Relaxed structures: TlAsTe2

One point defect at a time was put into TlAsTe2: As-on-Te antisite (site 1 of 2); As-on-Te antisite (site 2 of 2); Tl vacancy. The perfect cell has 28 atoms. Its lattice was held, and the atoms relaxed.

TlAsTe2 (R3m), relaxed in LDA (VASP):
{"group": "R3m", "cell": {"a": 4.124, "c": 23.497}, "sites": [["As", "3a", 0, 0, 0.1701], ["Te", "3a", 0, 0, 0.573], ["Te", "3a", 0, 0, 0.7688], ["Tl", "3a", 0, 0, 0.0013]]}

A neutral As-on-Te antisite (site 1 of 2) in TlAsTe2 (R3m), 28-atom cell, relaxed in r2SCAN (our DFT code):
{"group": "R3", "cell": {"a": 11.13, "c": 24.452}, "sites": [["As", "3a", 0, 0, 0.0162], ["As", "3a", 0, 0, 0.4226], ["As", "9b", 0.0436, 0.2452, 0.6932], ["As", "9b", 0.1622, 0.7115, 0.0347], ["Te", "3a", 0, 0, 0.6299], ["Te", "9b", 0.05, 0.239, 0.2967], ["Te", "9b", 0.0525, 0.2478, 0.0984], ["Te", "9b", 0.1387, 0.7165, 0.4305], ["Te", "9b", 0.1563, 0.7259, 0.6263], ["Tl", "3a", 0, 0, 0.8533], ["Tl", "9b", 0.0502, 0.2309, 0.5216], ["Tl", "9b", 0.1437, 0.718, 0.8556]]}

A neutral As-on-Te antisite (site 1 of 2) in TlAsTe2 (R3m), 28-atom cell, relaxed in PBEsol (our DFT code):
{"group": "R3", "cell": {"a": 10.98, "c": 23.819}, "sites": [["As", "3a", 0, 0, 0.5929], ["As", "3a", 0, 0, 0.9957], ["As", "9b", 0.0478, 0.2424, 0.2652], ["As", "9b", 0.1603, 0.7127, 0.6041], ["Te", "3a", 0, 0, 0.1985], ["Te", "9b", 0.0496, 0.2396, 0.8651], ["Te", "9b", 0.0499, 0.2418, 0.6685], ["Te", "9b", 0.1415, 0.7157, 0.0016], ["Te", "9b", 0.1477, 0.719, 0.1965], ["Tl", "3a", 0, 0, 0.4295], ["Tl", "9b", 0.0486, 0.2298, 0.0939], ["Tl", "9b", 0.1433, 0.7172, 0.4304]]}

A neutral As-on-Te antisite (site 2 of 2) in TlAsTe2 (R3m), 28-atom cell, relaxed in r2SCAN (our DFT code):
{"group": "R3", "cell": {"a": 11.13, "c": 24.452}, "sites": [["As", "3a", 0, 0, 0.3483], ["As", "3a", 0, 0, 0.7556], ["As", "9b", 0.0496, 0.2156, 0.4028], ["As", "9b", 0.1335, 0.7044, 0.7398], ["Te", "3a", 0, 0, 0.1442], ["Te", "9b", 0.0469, 0.2398, 0.0093], ["Te", "9b", 0.0531, 0.2362, 0.8112], ["Te", "9b", 0.132, 0.7191, 0.3411], ["Te", "9b", 0.1463, 0.7158, 0.1439], ["Tl", "3a", 0, 0, 0.5764], ["Tl", "9b", 0.044, 0.2342, 0.238], ["Tl", "9b", 0.146, 0.7164, 0.5699]]}

A neutral As-on-Te antisite (site 2 of 2) in TlAsTe2 (R3m), 28-atom cell, relaxed in PBEsol (our DFT code):
{"group": "R3", "cell": {"a": 10.98, "c": 23.819}, "sites": [["As", "3a", 0, 0, 0.0604], ["As", "3a", 0, 0, 0.4615], ["As", "9b", 0.0462, 0.2173, 0.1181], ["As", "9b", 0.1407, 0.7145, 0.4555], ["Te", "3a", 0, 0, 0.8569], ["Te", "9b", 0.0489, 0.2405, 0.7215], ["Te", "9b", 0.0493, 0.2393, 0.5256], ["Te", "9b", 0.1405, 0.7157, 0.0548], ["Te", "9b", 0.1445, 0.7164, 0.8588], ["Tl", "3a", 0, 0, 0.2889], ["Tl", "9b", 0.0443, 0.2309, 0.9549], ["Tl", "9b", 0.1461, 0.7149, 0.2856]]}

A neutral Tl vacancy in TlAsTe2 (R3m), 28-atom cell, relaxed in r2SCAN (our DFT code):
{"group": "R3", "cell": {"a": 11.13, "c": 24.452}, "sites": [["As", "3a", 0, 0, 0.3153], ["As", "9b", 0.0476, 0.2426, 0.9763], ["As", "9b", 0.1195, 0.6976, 0.316], ["Te", "3a", 0, 0, 0.7164], ["Te", "3a", 0, 0, 0.9142], ["Te", "9b", 0.0487, 0.2358, 0.3822], ["Te", "9b", 0.0517, 0.2423, 0.5807], ["Te", "9b", 0.1449, 0.7119, 0.7153], ["Te", "9b", 0.1454, 0.718, 0.9154], ["Tl", "9b", 0.047, 0.2377, 0.8062], ["Tl", "9b", 0.1418, 0.7152, 0.1422]]}

A neutral Tl vacancy in TlAsTe2 (R3m), 28-atom cell, relaxed in PBEsol (our DFT code):
{"group": "R3", "cell": {"a": 10.98, "c": 23.819}, "sites": [["As", "3a", 0, 0, 0.741], ["As", "9b", 0.0502, 0.2413, 0.4068], ["As", "9b", 0.1293, 0.7045, 0.7435], ["Te", "3a", 0, 0, 0.1449], ["Te", "3a", 0, 0, 0.3401], ["Te", "9b", 0.0468, 0.2371, 0.0072], ["Te", "9b", 0.0479, 0.2366, 0.8108], ["Te", "9b", 0.1438, 0.7152, 0.341], ["Te", "9b", 0.146, 0.7114, 0.1441], ["Tl", "9b", 0.0481, 0.2398, 0.238], ["Tl", "9b", 0.1413, 0.7137, 0.5731]]}

A neutral Tl vacancy in TlAsTe2 (R3m), 28-atom cell, relaxed in LDA (VASP):
{"group": "R3", "cell": {"a": 10.911, "c": 23.497}, "sites": [["As", "3a", 0, 0, 0.3117], ["As", "9b", 0.0503, 0.241, 0.9785], ["As", "9b", 0.1307, 0.7054, 0.315], ["Te", "3a", 0, 0, 0.7172], ["Te", "3a", 0, 0, 0.9102], ["Te", "9b", 0.0464, 0.2366, 0.5775], ["Te", "9b", 0.0475, 0.2363, 0.3831], ["Te", "9b", 0.1436, 0.715, 0.9111], ["Te", "9b", 0.1464, 0.7115, 0.7166], ["Tl", "9b", 0.048, 0.2401, 0.8098], ["Tl", "9b", 0.1411, 0.7135, 0.1448]]}
